Relaxed structures: CaAl2Ge2

In CaAl2Ge2, a fraction x of the Al atoms was replaced by Sn. Every composition used one cell of 10 atoms with 4 of these sites, and the atoms and the lattice relaxed.

CaAl2Ge2 (C2/m), relaxed in r2SCAN:
{"group": "C2/m", "cell": {"a": 7.22, "b": 4.17, "c": 7.15, "beta": 90.01}, "sites": [["Al", "4i", 0.1667, 0.5, 0.3722], ["Ca", "2a", 0, 0, 0], ["Ge", "4i", 0.1666, 0.5, 0.7386]]}

CaAl2Ge2 (C2/m), relaxed in PBEsol:
{"group": "C2/m", "cell": {"a": 7.203, "b": 4.169, "c": 7.041, "beta": 90.03}, "sites": [["Al", "4i", 0.167, 0.5, 0.6294], ["Ca", "2a", 0, 0, 0], ["Ge", "4i", 0.1666, 0.5, 0.2568]]}

CaAl2Ge2 (C2/m), relaxed in HSE06:
{"group": "C2/m", "cell": {"a": 7.235, "b": 4.178, "c": 7.17, "beta": 90.0}, "sites": [["Al", "4i", 0.1667, 0.5, 0.6285], ["Ca", "2a", 0, 0, 0], ["Ge", "4i", "1/6", 0.5, 0.2619]]}

Ca2Al3SnGe4 (Cm), relaxed in PBEsol:
{"group": "Cm", "cell": {"a": 15.743, "b": 4.275, "c": 7.488, "beta": 118.22}, "sites": [["Al", "2a", 0.1929, 0, 0.8619], ["Al", "2a", 0.3178, 0, 0.6606], ["Al", "2a", 0.3217, 0.5, 0.1489], ["Ca", "2a", 0.0011, 0, 0.9949], ["Ca", "2a", 0.4916, 0, 0.4951], ["Ge", "2a", 0.1241, 0, 0.4822], ["Ge", "2a", 0.1305, 0.5, 0.94], ["Ge", "2a", 0.3686, 0.5, 0.537], ["Ge", "2a", 0.3781, 0, 0.0434], ["Sn", "2a", 0.1736, 0.5, 0.3362]]}

Ca2Al3SnGe4 (Cm), relaxed in HSE06:
{"group": "Cm", "cell": {"a": 15.975, "b": 4.29, "c": 7.527, "beta": 117.92}, "sites": [["Al", "2a", 0.1931, 0, 0.8611], ["Al", "2a", 0.3172, 0, 0.6603], ["Al", "2a", 0.3207, 0.5, 0.148], ["Ca", "2a", 0.0007, 0, 0.9944], ["Ca", "2a", 0.4918, 0, 0.4954], ["Ge", "2a", 0.1268, 0, 0.484], ["Ge", "2a", 0.1329, 0.5, 0.9431], ["Ge", "2a", 0.3664, 0.5, 0.5349], ["Ge", "2a", 0.3754, 0, 0.0409], ["Sn", "2a", 0.175, 0.5, 0.338]]}

CaAlSnGe2 (Cm), relaxed in r2SCAN (doubtful: the k-mesh, or the interpolation on it, may be too coarse):
{"group": "Cm", "cell": {"a": 7.622, "b": 4.582, "c": 6.895, "beta": 90.2}, "sites": [["Al", "2a", 0.33, 0, 0.3549], ["Ca", "2a", 0.4994, 0.5, 0.0092], ["Ge", "2a", 0.1648, 0.5, 0.2512], ["Ge", "2a", 0.3328, 0, 0.7441], ["Sn", "2a", 0.1729, 0.5, 0.6406]]}

CaAlSnGe2 (Cm), relaxed in PBEsol (doubtful: the k-mesh, or the interpolation on it, may be too coarse):
{"group": "Cm", "cell": {"a": 7.654, "b": 4.556, "c": 6.729, "beta": 90.2}, "sites": [["Al", "2a", 0.1695, 0.5, 0.6496], ["Ca", "2a", 0.0004, 0, 0.9909], ["Ge", "2a", 0.1668, 0.5, 0.2501], ["Ge", "2a", 0.3348, 0, 0.754], ["Sn", "2a", 0.3285, 0, 0.3553]]}

CaAlSnGe2 (Cm), relaxed in HSE06 (doubtful: the k-mesh, or the interpolation on it, may be too coarse):
{"group": "Cm", "cell": {"a": 7.637, "b": 4.59, "c": 6.893, "beta": 90.19}, "sites": [["Al", "2a", 0.3299, 0, 0.3541], ["Ca", "2a", 0.4995, 0.5, 0.0098], ["Ge", "2a", 0.1647, 0.5, 0.2513], ["Ge", "2a", 0.333, 0, 0.7442], ["Sn", "2a", 0.1729, 0.5, 0.6405]]}

Ca2AlSn3Ge4 (Cm), relaxed in PBEsol:
{"group": "Cm", "cell": {"a": 15.489, "b": 4.594, "c": 8.024, "beta": 121.1}, "sites": [["Al", "2a", 0.3213, 0, 0.6515], ["Ca", "2a", 0.0008, 0, 0.0006], ["Ca", "2a", 0.4966, 0, 0.4986], ["Ge", "2a", 0.1213, 0.5, 0.9563], ["Ge", "2a", 0.1221, 0, 0.4543], ["Ge", "2a", 0.3791, 0.5, 0.562], ["Ge", "2a", 0.3795, 0, 0.0286], ["Sn", "2a", 0.1739, 0, 0.8348], ["Sn", "2a", 0.1745, 0.5, 0.3463], ["Sn", "2a", 0.3309, 0.5, 0.167]]}

Ca2AlSn3Ge4 (Cm), relaxed in HSE06:
{"group": "Cm", "cell": {"a": 15.769, "b": 4.614, "c": 8.061, "beta": 120.59}, "sites": [["Al", "2a", 0.3188, 0, 0.6493], ["Ca", "2a", 0.0008, 0, 0.9998], ["Ca", "2a", 0.4966, 0, 0.4995], ["Ge", "2a", 0.1244, 0, 0.4563], ["Ge", "2a", 0.1251, 0.5, 0.9603], ["Ge", "2a", 0.3761, 0.5, 0.5589], ["Ge", "2a", 0.3767, 0, 0.0258], ["Sn", "2a", 0.1761, 0, 0.8361], ["Sn", "2a", 0.1765, 0.5, 0.3492], ["Sn", "2a", 0.3289, 0.5, 0.1648]]}

CaSn2Ge2 (C2/m), relaxed in r2SCAN:
{"group": "C2/m", "cell": {"a": 7.967, "b": 4.92, "c": 6.725, "beta": 90.15}, "sites": [["Ca", "2a", 0, 0, 0], ["Ge", "4i", 0.1674, 0.5, 0.2431], ["Sn", "4i", 0.1728, 0.5, 0.6543]]}

CaSn2Ge2 (C2/m), relaxed in PBEsol:
{"group": "C2/m", "cell": {"a": 8.115, "b": 4.817, "c": 6.503, "beta": 90.06}, "sites": [["Ca", "2a", 0, 0, 0], ["Ge", "4i", 0.1667, 0.5, 0.234], ["Sn", "4i", 0.169, 0.5, 0.6601]]}

CaSn2Ge2 (C2/m), relaxed in HSE06:
{"group": "C2/m", "cell": {"a": 7.994, "b": 4.918, "c": 6.716, "beta": 90.17}, "sites": [["Ca", "2a", 0, 0, 0], ["Ge", "4i", 0.167, 0.5, 0.2419], ["Sn", "4i", 0.1725, 0.5, 0.6535]]}
